AlRh2NiC (P4/mmm)

This crystal was modelled from MgRh2NiC (P4/mmm) by replacing Mg by Al.

How was it computed?
We optimised the atoms and lattice with plane-wave r2SCAN in our DFT code, keeping the symmetry. For comparison we relaxed it with the hybrid HSE06 (our DFT code), PBEsol (our DFT code) and the machine-learned potential MACE-MPA-0.

Computing times, on virtual CPUs of a shared AMD EPYC server
Method | k-points | One run
r2SCAN (our DFT code) | 9×9×10 | 38 s on 1 CPU
r2SCAN (VASP) | 9×9×10 | not given
PBEsol (our DFT code) | 9×9×10 | 23 s on 1 CPU
SCAN+rVV10 (VASP) | 9×9×10 | not given
r2SCAN (our DFT code, second run) | 9×9×10 | 48 s on 1 CPU
HSE06 (our DFT code) | 7×7×8 | 43 s on 2 CPUs
HISS (our DFT code) | 7×7×8 | 48 s on 2 CPUs
MACE-MPA-0 | n/a | under 1 s on 1 CPU
One run is the wall time to compute the 5-atom cell from scratch, at fixed geometry with those k-points, plus any analysis of its bands, orbitals and charges, which differs between methods.

A machine-learned potential finds that this structure, once disturbed, distorts and gains at least 49 meV per atom. The properties listed below are for a state with no moment on Ni. The formation energy's elemental references include diamond-cubic C. HSE06 tends to make a metal's bands too wide and its moments too large, so a GGA is often nearer to measurement. The density of states is a broadened average over interpolated bands, and can be 20% or more from the value at the Fermi level itself.

Where are the atoms?
The crystal is tetragonal (P4/mmm). Its primitive cell in POSCAR format:
AlRh2NiC
1.0
4.0108 0 0
0 4.0108 0
0 0 3.747
C Al Ni Rh
1 1 1 2
Direct
0.5 0.5 0.5
0 0 0
0.5 0.5 0
0 0.5 0.5
0.5 0 0.5

What does the calculation predict?
Property | r2SCAN | HSE06 | PBEsol | MACE-MPA-0
Formation energy (eV/atom) | −0.265 | −0.387 | −0.270 | −0.273
Volume per atom (Å³) | 12.06 | 11.89 | 11.92 | 12.12
Bulk modulus (GPa) | n/a | 245 | 243 | 211
Density of states at E_F (states/eV per atom) | 0.64 | 0.30 | 0.68 | n/a
Shear modulus (GPa) | n/a | 70 | 69 | 75
Debye temperature from elasticity (K) | n/a | 423 | 419 | 437

It has no band gap in r2SCAN, and the states at the Fermi level are mainly Rh d and Ni d. It has none in HSE06 or HISS either.

What is known of its stability?
At 0 K, PBEsol finds no imaginary vibration at the zone centre, though MACE-MPA-0 finds it unstable, with imaginary vibration at the zone centre (down to 87i cm⁻¹).